Relaxed structures: CdSe

In CdSe, one Se atom in 27 was replaced by S or Sb. All runs used one cell of 54 atoms, in which the atoms and the lattice relaxed.

CdSe (Fm-3m), relaxed in HISS (our DFT code):
{"group": "Fm-3m", "cell": {"a": 5.667}, "sites": [["Cd", "4a", 0, 0, 0], ["Se", "4b", 0, 0, 0.5]]}

S substituting for Se in CdSe (Fm-3m), 1 in 27, relaxed in r2SCAN (our DFT code):
{"group": "Fm-3m", "cell": {"a": 17.033}, "sites": [["Cd", "4a", 0, 0, 0], ["Cd", "24e", 0, 0, 0.3369], ["Cd", "32f", 0.1667, 0.1667, 0.3333], ["Cd", "48h", 0, 0.1663, 0.1663], ["S", "4b", 0, 0, 0.5], ["Se", "24e", 0, 0, 0.1673], ["Se", "32f", 0.1667, 0.1667, 0.1667], ["Se", "48i", 0, 0.1663, 0.3337]]}

S substituting for Se in CdSe (Fm-3m), 1 in 27, relaxed in PBEsol (our DFT code):
{"group": "Fm-3m", "cell": {"a": 16.857}, "sites": [["Cd", "4a", 0, 0, 0], ["Cd", "24e", 0, 0, 0.3371], ["Cd", "32f", 0.1667, 0.1667, 0.3333], ["Cd", "48h", 0, 0.1663, 0.1663], ["S", "4b", 0, 0, 0.5], ["Se", "24e", 0, 0, 0.1674], ["Se", "32f", "1/6", "1/6", "1/6"], ["Se", "48i", 0, 0.1663, 0.3337]]}

S substituting for Se in CdSe (Fm-3m), 1 in 27, relaxed in r2SCAN+D3(BJ) (our DFT code):
{"group": "Fm-3m", "cell": {"a": 16.925}, "sites": [["Cd", "4a", 0, 0, 0], ["Cd", "24e", 0, 0, 0.3369], ["Cd", "32f", 0.1667, 0.1667, 0.3333], ["Cd", "48h", 0, 0.1663, 0.1663], ["S", "4b", 0, 0, 0.5], ["Se", "24e", 0, 0, 0.1673], ["Se", "32f", 0.1667, 0.1667, 0.1667], ["Se", "48i", 0, 0.1663, 0.3337]]}

S substituting for Se in CdSe (Fm-3m), 1 in 27, relaxed in HSE06 (VASP):
{"group": "Fm-3m", "cell": {"a": 17.048}, "sites": [["Cd", "4a", 0, 0, 0], ["Cd", "24e", 0, 0, 0.337], ["Cd", "32f", 0.1667, 0.1667, 0.3333], ["Cd", "48h", 0, 0.1663, 0.1663], ["S", "4b", 0, 0, 0.5], ["Se", "24e", 0, 0, 0.1672], ["Se", "32f", 0.1667, 0.1667, 0.1667], ["Se", "48i", 0, 0.1663, 0.3337]]}

S substituting for Se in CdSe (Fm-3m), 1 in 27, relaxed in HISS (our DFT code):
{"group": "Fm-3m", "cell": {"a": 16.976}, "sites": [["Cd", "4a", 0, 0, 0], ["Cd", "24e", 0, 0, 0.337], ["Cd", "32f", 0.1667, 0.1667, 0.3333], ["Cd", "48h", 0, 0.1663, 0.1663], ["S", "4b", 0, 0, 0.5], ["Se", "24e", 0, 0, 0.1672], ["Se", "32f", 0.1667, 0.1667, 0.1667], ["Se", "48i", 0, 0.1663, 0.3337]]}

Sb substituting for Se in CdSe (Fm-3m), 1 in 27, relaxed in r2SCAN (our DFT code):
{"group": "Fm-3m", "cell": {"a": 17.102}, "sites": [["Cd", "4a", 0, 0, 0], ["Cd", "24e", 0, 0, 0.3285], ["Cd", "32f", 0.1668, 0.1668, 0.3332], ["Cd", "48h", 0, 0.1671, 0.1671], ["Sb", "4b", 0, 0, 0.5], ["Se", "24e", 0, 0, 0.166], ["Se", "32f", 0.1667, 0.1667, 0.1667], ["Se", "48i", 0, 0.1677, 0.3323]]}

Sb substituting for Se in CdSe (Fm-3m), 1 in 27, relaxed in PBEsol (our DFT code):
{"group": "Fm-3m", "cell": {"a": 16.922}, "sites": [["Cd", "4a", 0, 0, 0], ["Cd", "24e", 0, 0, 0.3274], ["Cd", "32f", 0.1669, 0.1669, 0.3331], ["Cd", "48h", 0, 0.1671, 0.1671], ["Sb", "4b", 0, 0, 0.5], ["Se", "24e", 0, 0, 0.1656], ["Se", "32f", 0.1666, 0.1666, 0.1666], ["Se", "48i", 0, 0.1672, 0.3328]]}

Sb substituting for Se in CdSe (Fm-3m), 1 in 27, relaxed in r2SCAN+D3(BJ) (our DFT code):
{"group": "Fm-3m", "cell": {"a": 16.99}, "sites": [["Cd", "4a", 0, 0, 0], ["Cd", "24e", 0, 0, 0.3285], ["Cd", "32f", 0.1668, 0.1668, 0.3332], ["Cd", "48h", 0, 0.1671, 0.1671], ["Sb", "4b", 0, 0, 0.5], ["Se", "24e", 0, 0, 0.1659], ["Se", "32f", 0.1667, 0.1667, 0.1667], ["Se", "48i", 0, 0.1676, 0.3324]]}
